Relaxed structures: InAlN2

In InAlN2, every Al atom was replaced by B or Ga. Each began in the structure of InAlN2, and the atoms and the lattice relaxed within its symmetry.

InBN2 (R-3m), unstable to distortion according to a learned potential, relaxed in PBE (VASP):
{"group": "R-3m", "cell": {"a": 2.901, "c": 15.021}, "sites": [["B", "3b", 0, 0, 0.5], ["In", "3a", 0, 0, 0], ["N", "6c", 0, 0, 0.2274]]}

InGaN2 (R-3m), held on the lattice of InAlN2, relaxed in PBE (VASP):
{"group": "R-3m", "cell": {"a": 3.103, "c": 15.424}, "sites": [["Ga", "3b", 0, 0, 0.5], ["In", "3a", 0, 0, 0], ["N", "6c", 0, 0, 0.2419]]}
